Relaxed structures: OsSbSe

Films of OsSbSe with (010) faces were cut to different thicknesses. Each has the bulk's composition, and bare surfaces. Indices refer to the conventional cell of the ordered crystal (P21/c). The in-plane lattice was held at the bulk's, and all atoms relaxed.

The (010) surface of OsSbSe (P21/c), 6.3 Å film, relaxed in PBEsol (VASP):
12
Lattice="6.4245 0 0 -2.4961 5.8735 0 0 0 17.875" pbc="T T F"
Se 3.449 2.004 6.463
Sb -1.425 5.142 6.452
Os 1.274 1.722 7.469
Os 2.754 4.085 7.501
Sb 5.305 0.806 8.117
Se 0.43 3.86 8.189
Se 3.642 3.86 9.686
Sb 2.092 0.806 9.758
Os 4.486 1.722 10.406
Os -0.459 4.085 10.374
Se 0.236 2.004 11.412
Sb 1.787 5.142 11.423

The (010) surface of OsSbSe (P21/c), 12.6 Å film, relaxed in PBEsol (VASP):
24
Lattice="6.4245 0 0 -2.4961 5.8735 0 0 0 24.1817" pbc="T T F"
Sb -1.443 5.139 6.442
Se 3.467 1.991 6.454
Os 1.278 1.728 7.442
Os 2.762 4.064 7.522
Sb 5.304 0.813 8.156
Se 0.405 3.855 8.177
Sb 2.08 0.842 9.675
Se 3.645 3.841 9.671
Os 4.429 1.688 10.542
Os -0.504 4.191 10.485
Se 0.301 2.055 11.361
Sb 1.845 5.035 11.377
Se 3.513 2.055 12.821
Sb -1.367 5.035 12.805
Os 1.217 1.688 13.64
Os 2.709 4.191 13.697
Sb 5.292 0.842 14.507
Se 0.433 3.841 14.511
Sb 2.092 0.813 16.026
Se 3.617 3.855 16.005
Os 4.49 1.728 16.74
Os -0.45 4.064 16.66
Se 0.255 1.991 17.727
Sb 1.769 5.139 17.74
